Relaxed structures: La2AlSi

Biaxial strain was applied to La2AlSi in the (010) plane. Positive strain is tensile. Indices refer to the conventional cell of the ordered crystal (Amm2). The atoms and the rest of the lattice relaxed, so that the only stress is the imposed one.

La2AlSi (Amm2), relaxed in PBEsol (Quantum ESPRESSO):
{"group": "Amm2", "cell": {"a": 6.896, "b": 4.563, "c": 13.332}, "sites": [["Al", "4c", 0.3106, 0, 0.0908], ["La", "2a", 0, 0, 0.2792], ["La", "2a", 0, 0, 0.5521], ["La", "2b", 0.5, 0, 0.4391], ["La", "2b", 0.5, 0, 0.7312], ["Si", "4c", 0.1793, 0, 0.9085]]}

La2AlSi (Amm2), relaxed in optB88-vdW (CP2K):
{"group": "Amm2", "cell": {"a": 6.956, "b": 4.648, "c": 13.713}, "sites": [["Al", "4c", 0.3103, 0, 0.0909], ["La", "2a", 0, 0, 0.2793], ["La", "2a", 0, 0, 0.5513], ["La", "2b", 0.5, 0, 0.4414], ["La", "2b", 0.5, 0, 0.7287], ["Si", "4c", 0.1811, 0, 0.9088]]}

La2AlSi (Amm2), -1.5% biaxial strain in the (010) plane, relaxed in r2SCAN (VASP):
{"group": "Amm2", "cell": {"a": 6.848, "b": 4.705, "c": 13.384}, "sites": [["Al", "4c", 0.3098, 0, 0.0908], ["La", "2a", 0, 0, 0.2803], ["La", "2a", 0, 0, 0.5515], ["La", "2b", 0.5, 0, 0.4414], ["La", "2b", 0.5, 0, 0.7287], ["Si", "4c", 0.179, 0, 0.9082]]}

La2AlSi (Amm2), -1.5% biaxial strain in the (010) plane, relaxed in PBEsol (Quantum ESPRESSO):
{"group": "Amm2", "cell": {"a": 6.792, "b": 4.623, "c": 13.132}, "sites": [["Al", "4c", 0.3096, 0, 0.0912], ["La", "2a", 0, 0, 0.2802], ["La", "2a", 0, 0, 0.5531], ["La", "2b", 0.5, 0, 0.4385], ["La", "2b", 0.5, 0, 0.7305], ["Si", "4c", 0.18, 0, 0.9076]]}

La2AlSi (Amm2), -1.5% biaxial strain in the (010) plane, relaxed in optB88-vdW (CP2K):
{"group": "Amm2", "cell": {"a": 6.851, "b": 4.707, "c": 13.508}, "sites": [["Al", "4c", 0.3094, 0, 0.0912], ["La", "2a", 0, 0, 0.28], ["La", "2a", 0, 0, 0.5524], ["La", "2b", 0.5, 0, 0.4409], ["La", "2b", 0.5, 0, 0.7283], ["Si", "4c", 0.1816, 0, 0.9081]]}

La2AlSi (Amm2), -3% biaxial strain in the (010) plane, relaxed in r2SCAN (VASP):
{"group": "Amm2", "cell": {"a": 6.744, "b": 4.763, "c": 13.18}, "sites": [["Al", "4c", 0.3087, 0, 0.0912], ["La", "2a", 0, 0, 0.2815], ["La", "2a", 0, 0, 0.5525], ["La", "2b", 0.5, 0, 0.4407], ["La", "2b", 0.5, 0, 0.728], ["Si", "4c", 0.1799, 0, 0.9074]]}

La2AlSi (Amm2), -3% biaxial strain in the (010) plane, relaxed in PBEsol (Quantum ESPRESSO):
{"group": "Amm2", "cell": {"a": 6.689, "b": 4.687, "c": 12.932}, "sites": [["Al", "4c", 0.3084, 0, 0.0918], ["La", "2a", 0, 0, 0.2817], ["La", "2a", 0, 0, 0.5541], ["La", "2b", 0.5, 0, 0.4379], ["La", "2b", 0.5, 0, 0.7292], ["Si", "4c", 0.181, 0, 0.9067]]}

La2AlSi (Amm2), -3% biaxial strain in the (010) plane, relaxed in optB88-vdW (CP2K):
{"group": "Amm2", "cell": {"a": 6.746, "b": 4.769, "c": 13.302}, "sites": [["Al", "4c", 0.3083, 0, 0.0915], ["La", "2a", 0, 0, 0.281], ["La", "2a", 0, 0, 0.5537], ["La", "2b", 0.5, 0, 0.4402], ["La", "2b", 0.5, 0, 0.7275], ["Si", "4c", 0.1822, 0, 0.9073]]}

La2AlSi (Amm2), -4.5% biaxial strain in the (010) plane, relaxed in r2SCAN (VASP):
{"group": "Amm2", "cell": {"a": 6.64, "b": 4.824, "c": 12.977}, "sites": [["Al", "4c", 0.3073, 0, 0.0918], ["La", "2a", 0, 0, 0.2831], ["La", "2a", 0, 0, 0.5536], ["La", "2b", 0.5, 0, 0.44], ["La", "2b", 0.5, 0, 0.7269], ["Si", "4c", 0.181, 0, 0.9065]]}

La2AlSi (Amm2), -4.5% biaxial strain in the (010) plane, relaxed in PBEsol (Quantum ESPRESSO):
{"group": "Amm2", "cell": {"a": 6.585, "b": 4.754, "c": 12.732}, "sites": [["Al", "4c", 0.3069, 0, 0.0925], ["La", "2a", 0, 0, 0.2838], ["La", "2a", 0, 0, 0.555], ["La", "2b", 0.5, 0, 0.437], ["La", "2b", 0.5, 0, 0.7275], ["Si", "4c", 0.1822, 0, 0.9058]]}

La2AlSi (Amm2), -4.5% biaxial strain in the (010) plane, relaxed in optB88-vdW (CP2K):
{"group": "Amm2", "cell": {"a": 6.642, "b": 4.834, "c": 13.097}, "sites": [["Al", "4c", 0.3071, 0, 0.0919], ["La", "2a", 0, 0, 0.2826], ["La", "2a", 0, 0, 0.5549], ["La", "2b", 0.5, 0, 0.4393], ["La", "2b", 0.5, 0, 0.7263], ["Si", "4c", 0.183, 0, 0.9065]]}

La2AlSi (Amm2), -4.5% biaxial strain in the (010) plane, other dimensions held, relaxed in r2SCAN (VASP):
{"group": "Amm2", "cell": {"a": 6.64, "b": 4.65, "c": 12.977}, "sites": [["Al", "4c", 0.309, 0, 0.0912], ["La", "2a", 0, 0, 0.2803], ["La", "2a", 0, 0, 0.5551], ["La", "2b", 0.5, 0, 0.4382], ["La", "2b", 0.5, 0, 0.7295], ["Si", "4c", 0.18, 0, 0.9073]]}

La2AlSi (Amm2), -4.5% biaxial strain in the (010) plane, other dimensions held, relaxed in PBEsol (Quantum ESPRESSO):
{"group": "Amm2", "cell": {"a": 6.585, "b": 4.563, "c": 12.732}, "sites": [["Al", "4c", 0.3091, 0, 0.0918], ["La", "2a", 0, 0, 0.28], ["La", "2a", 0, 0, 0.5568], ["La", "2b", 0.5, 0, 0.4352], ["La", "2b", 0.5, 0, 0.7307], ["Si", "4c", 0.1807, 0, 0.9068]]}

La2AlSi (Amm2), -4.5% biaxial strain in the (010) plane, other dimensions held, relaxed in optB88-vdW (CP2K):
{"group": "Amm2", "cell": {"a": 6.642, "b": 4.65, "c": 13.097}, "sites": [["Al", "4c", 0.3089, 0, 0.0914], ["La", "2a", 0, 0, 0.2798], ["La", "2a", 0, 0, 0.5558], ["La", "2b", 0.5, 0, 0.4382], ["La", "2b", 0.5, 0, 0.7287], ["Si", "4c", 0.182, 0, 0.9073]]}
